Relaxed structures: Au2Cu3InSn6

Films of Au2Cu3InSn6 with (11-20) faces were cut to different thicknesses. Each has the bulk's composition, and bare surfaces. Indices refer to the conventional cell of the ordered crystal (R-3). On the hexagonal axes of the simpler crystal in which In and Au aren't told apart, (11-20) is of the type {10-10}. The in-plane lattice was held at the bulk's, and all atoms relaxed.

Au2Cu3InSn6 (R-3), relaxed in PBEsol:
{"group": "R-3", "cell": {"a": 7.486, "c": 15.716}, "sites": [["Au", "6c", 0, 0, 0.1663], ["Cu", "3a", 0, 0, 0], ["Cu", "6c", 0, 0, 0.3357], ["In", "3b", 0, 0, 0.5], ["Sn", "18f", 0.0019, 0.3489, 0.4053]]}

The (11-20) surface of Au2Cu3InSn6 (R-3), 3.7 Å film, relaxed in r2SCAN:
12
Lattice="6.8438 0.019 0 -1.4424 10.0636 0 0 0 15.6262" pbc="T T F"
Sn 2.193 7.359 6.617
Sn 0.742 0.768 6.67
Sn 5.077 4.142 7.142
Au 4.659 6.864 7.682
Cu -0.037 8.43 7.679
In 3.422 0.009 7.813
Cu 2.701 5.041 7.813
Cu 5.439 1.653 7.947
Au 0.742 3.218 7.944
Sn 0.325 5.941 8.484
Sn 3.208 2.723 9.009
Sn 4.66 9.315 8.956

The (11-20) surface of Au2Cu3InSn6 (R-3), 3.7 Å film, relaxed in PBEsol:
12
Lattice="6.7914 -0.0006 0 -1.4598 10.0017 0 0 0 15.6262" pbc="T T F"
Sn 2.161 7.309 6.629
Sn 0.744 0.796 6.689
Sn 5.029 4.083 7.046
Au 4.625 6.765 7.647
Cu -0.066 8.363 7.638
In 3.396 0 7.813
Cu 2.666 5.001 7.813
Cu 5.398 1.639 7.988
Au 0.706 3.236 7.979
Sn 0.303 5.918 8.581
Sn 4.587 9.205 8.937
Sn 3.17 2.692 8.997

The (11-20) surface of Au2Cu3InSn6 (R-3), 7.5 Å film, relaxed in r2SCAN:
24
Lattice="6.8438 0.019 0 -1.4424 10.0636 0 0 0 19.369" pbc="T T F"
Sn 2.245 7.324 6.536
Sn 0.825 0.802 6.774
Sn 5.115 4.216 6.905
In 2.155 10.07 7.455
Au 0.703 3.361 7.894
Cu 2.77 5.075 7.856
Au 4.725 6.826 7.904
Cu 5.486 1.748 8.006
Cu 0.11 8.508 8.042
Sn 0.455 6.026 8.733
Sn 3.146 2.655 8.863
Sn 4.644 9.339 8.979
Sn 3.459 5.785 10.39
Sn 6.398 2.405 10.506
Sn 0.804 9.079 10.636
Cu 1.148 6.597 11.327
Cu 4.059 3.312 11.363
Au 1.998 1.681 11.474
Au 3.377 8.298 11.465
Cu 5.332 10.049 11.513
In 5.948 5.054 11.914
Sn 4.43 0.845 12.464
Sn 1.876 4.24 12.595
Sn -0.987 7.781 12.833

The (11-20) surface of Au2Cu3InSn6 (R-3), 7.5 Å film, relaxed in PBEsol:
24
Lattice="6.7914 -0.0006 0 -1.4598 10.0017 0 0 0 19.369" pbc="T T F"
Sn 2.165 7.221 6.619
Sn 0.782 0.761 6.788
Sn 5.047 4.154 6.942
In 2.079 9.98 7.457
Au 0.681 3.306 7.903
Cu 2.698 4.994 7.888
Au 4.654 6.745 7.899
Cu 5.41 1.695 7.991
Cu 0.038 8.389 7.994
Sn 3.098 2.588 8.917
Sn 0.38 5.929 8.852
Sn 4.537 9.237 9.006
Sn 3.46 5.765 10.363
Sn 6.359 2.412 10.452
Sn 0.826 9.073 10.517
Cu 4.047 3.305 11.378
Cu 1.168 6.613 11.375
Cu 6.759 0.006 11.481
Au 1.985 1.694 11.466
Au 3.343 8.256 11.47
In 5.918 5.022 11.912
Sn 4.41 0.846 12.427
Sn 1.884 4.24 12.581
Sn -0.959 7.781 12.75

The (11-20) surface of Au2Cu3InSn6 (R-3), 11.2 Å film, relaxed in r2SCAN:
36
Lattice="6.8438 0.019 0 -1.4424 10.0636 0 0 0 23.1117" pbc="T T F"
Sn 2.245 7.308 6.681
Sn 0.701 0.829 6.761
Sn 5.074 4.192 6.909
In 3.464 0.082 7.459
Cu 2.733 5.03 7.932
Cu 5.401 1.737 8.016
Au 0.671 3.335 8.014
Au 4.717 6.795 7.954
Cu 0.002 8.497 7.955
Sn 0.425 6.027 8.798
Sn 4.543 9.332 9.016
Sn 3.144 2.674 9.057
Sn 6.362 2.321 10.431
Sn 3.503 5.811 10.369
Sn 0.881 9.194 10.393
Cu 1.258 6.723 11.446
Cu 0 0 11.556
Au 2.054 1.695 11.554
In -0.721 5.032 11.556
Au 3.348 8.388 11.557
Cu 4.143 3.359 11.666
Sn 4.521 0.888 12.719
Sn 1.898 4.272 12.743
Sn -0.961 7.761 12.681
Sn 0.858 0.75 14.096
Sn 2.257 7.408 14.055
Sn 4.977 4.056 14.314
Au 4.731 6.748 15.098
Cu 0 8.345 15.096
Cu 5.399 1.585 15.156
Au 0.684 3.288 15.158
Cu 2.668 5.052 15.18
In 1.938 10.001 15.652
Sn 0.328 5.891 16.202
Sn 3.156 2.775 16.431
Sn 4.701 9.253 16.351

The (11-20) surface of Au2Cu3InSn6 (R-3), 11.2 Å film, relaxed in PBEsol:
36
Lattice="6.7914 -0.0006 0 -1.4598 10.0017 0 0 0 23.1117" pbc="T T F"
Sn 2.2 7.249 6.713
Sn 0.675 0.816 6.794
Sn 5.014 4.142 6.944
In 3.439 0.085 7.406
Cu 2.686 4.973 7.944
Cu -0.041 8.436 7.937
Cu 5.34 1.71 8.033
Au 0.654 3.311 8.036
Au 4.659 6.735 7.952
Sn 0.394 5.989 8.84
Sn 4.448 9.245 9.047
Sn 3.099 2.622 9.104
Sn 0.856 9.146 10.345
Sn 6.306 2.29 10.432
Sn 3.465 5.761 10.359
Cu 1.232 6.687 11.44
Au 3.3 8.331 11.544
Cu 0 0 11.556
Au 2.031 1.67 11.568
In -0.73 5.001 11.556
Cu 4.1 3.314 11.672
Sn -0.974 7.711 12.68
Sn 4.476 0.855 12.767
Sn 1.867 4.24 12.753
Sn 2.233 7.38 14.008
Sn 0.883 0.756 14.064
Sn 4.938 4.012 14.272
Au 4.677 6.69 15.076
Cu -0.009 8.291 15.079
Cu 5.373 1.565 15.174
Au 0.673 3.266 15.16
Cu 2.646 5.029 15.168
In 1.892 9.916 15.706
Sn 0.318 5.859 16.168
Sn 4.657 9.185 16.317
Sn 3.132 2.753 16.399
